Relaxed structures: BiSbTe3

In BiSbTe3, every Bi atom was replaced by Sc, Ga or In. Each began in the structure of BiSbTe3, and the atoms and the lattice relaxed within its symmetry.

ScSbTe3 (Cc), relaxed in PBE (VASP):
{"group": "Cc", "cell": {"a": 14.262, "b": 7.171, "c": 7.672, "beta": 117.39}, "sites": [["Sb", "4a", 0.3409, 0.16, 0.797], ["Sc", "4a", 0.1593, 0.3318, 0.1778], ["Te", "4a", 0.0139, 0.4531, 0.7726], ["Te", "4a", 0.1752, 0.0012, 0.9429], ["Te", "4a", 0.3108, 0.4955, 0.5597]]}

GaSbTe3 (Cc), unstable to distortion according to a learned potential, relaxed in PBE (VASP):
{"group": "Cc", "cell": {"a": 11.972, "b": 8.001, "c": 7.841, "beta": 106.43}, "sites": [["Ga", "4a", 0.3145, 0.095, 0.1954], ["Sb", "4a", 0.1702, 0.3683, 0.7337], ["Te", "4a", 0.0052, 0.4081, 0.3142], ["Te", "4a", 0.1775, 0.0374, 0.4007], ["Te", "4a", 0.3326, 0.4193, 0.1059]]}

InSbTe3 (Cc), held on the lattice of BiSbTe3, relaxed in PBE (VASP):
{"group": "Cc", "cell": {"a": 11.637, "b": 8.22, "c": 7.833, "beta": 107.52}, "sites": [["In", "4a", 0.3148, 0.124, 0.223], ["Sb", "4a", 0.1696, 0.3642, 0.7027], ["Te", "4a", 0.0108, 0.4042, 0.3052], ["Te", "4a", 0.1623, 0.0426, 0.4253], ["Te", "4a", 0.3425, 0.44, 0.0938]]}
